Relaxed structures: Ba2CaIrO6

In Ba2CaIrO6, one Ir atom in 4 was replaced by Ru, Pd or Sb. All runs used one cell of 40 atoms, in which the atoms and the lattice relaxed.

Ba2CaIrO6 (Fm-3m), spin-polarized, not the ground state, relaxed in PBE (VASP):
{"group": "Fm-3m", "cell": {"a": 8.467}, "sites": [["Ba", "8c", 0.25, 0.25, 0.25], ["Ca", "4a", 0, 0, 0], ["Ir", "4b", 0, 0, 0.5], ["O", "24e", 0, 0, 0.2693]]}

Ru substituting for Ir in Ba2CaIrO6 (Fm-3m), 1 in 4, spin-polarized, not the ground state, relaxed in PBE (VASP):
{"group": "Pm-3m", "cell": {"a": 8.455}, "sites": [["Ba", "8g", 0.2515, 0.2515, 0.2515], ["Ca", "1a", 0, 0, 0], ["Ca", "3c", 0, 0.5, 0.5], ["Ir", "3d", 0, 0, 0.5], ["O", "6e", 0, 0, 0.2698], ["O", "6f", 0.2708, 0.5, 0.5], ["O", "12h", 0, 0.2309, 0.5], ["Ru", "1b", 0.5, 0.5, 0.5]]}

Pd substituting for Ir in Ba2CaIrO6 (Fm-3m), 1 in 4, spin-polarized, not the ground state, relaxed in PBE (VASP):
{"group": "Pm-3m", "cell": {"a": 8.466}, "sites": [["Ba", "8g", 0.2582, 0.2582, 0.2582], ["Ca", "1a", 0, 0, 0], ["Ca", "3c", 0, 0.5, 0.5], ["Ir", "3d", 0, 0, 0.5], ["O", "6e", 0, 0, 0.2719], ["O", "6f", 0.2629, 0.5, 0.5], ["O", "12h", 0, 0.2292, 0.5], ["Pd", "1b", 0.5, 0.5, 0.5]]}

Sb substituting for Ir in Ba2CaIrO6 (Fm-3m), 1 in 4, spin-polarized, not the ground state, relaxed in PBE (VASP):
{"group": "Pm-3m", "cell": {"a": 8.492}, "sites": [["Ba", "8g", 0.2537, 0.2537, 0.2537], ["Ca", "1a", 0, 0, 0], ["Ca", "3c", 0, 0.5, 0.5], ["Ir", "3d", 0, 0, 0.5], ["O", "6e", 0, 0, 0.2711], ["O", "6f", 0.2633, 0.5, 0.5], ["O", "12h", 0, 0.2289, 0.5], ["Sb", "1b", 0.5, 0.5, 0.5]]}
